Trigonal IrPtCu from first principles

IrPtCu was built from CoPtCu (P3m1; itself made from Cu by substitution) by replacing Co by Ir.

How was it computed?
VASP relaxed the cell in PBEsol, with PBE PAW potentials (Cu, Ir, Pt), a 500 eV cutoff, Gaussian smearing of 0.1 eV. A copy was also relaxed with the machine-learned potential PET-OMat-S.

Computing times, on virtual CPUs of a shared server
Method | k-points | One run
PBEsol (VASP) | 17×17×6 | 74 s on 1 CPU
r2SCAN (VASP) | 17×17×6 | 9.2 min on 1 CPU
PET-OMat-S | n/a | under 1 s on 1 CPU
One run is the wall time to compute the 3-atom cell from scratch, at fixed geometry with those k-points, plus any analysis of its bands, orbitals and charges, which differs between methods.

The density of states is a broadened average over interpolated bands, and can be 20% or more from the value at the Fermi level itself. The Fermi velocity is from interpolated bands, which at times puts it 10 to 20% too low.

What does the calculation predict?
Property | Method and value
Formation energy (eV/atom) | PBEsol gives 0.048, PET-OMat-S gives 0.030
Volume per atom (Å³) | PBEsol gives 13.65, PET-OMat-S gives 14.13
Bulk modulus (GPa) | PET-OMat-S gives 233
Density of states at E_F (states/eV per atom) | PBEsol gives 1.29
Mean Fermi velocity (10⁵ m/s) | PBEsol gives 3.4

It has no band gap in PBEsol, and the states at the Fermi level are mainly Ir d and Pt d.

What is known of its stability?
At 0 K, PET-OMat-S finds no imaginary vibration in a supercell of 48 atoms. In PBEsol it is unstable against its elements.

Where are the atoms?
The crystal is trigonal, P3m1 (No. 156), with a = 2.698 Å, c = 6.494 Å. Its sites are Ir 1a (0, 0, 0.990); Cu 1b (1/3, 2/3, 0.668); Pt 1c (2/3, 1/3, 0.342).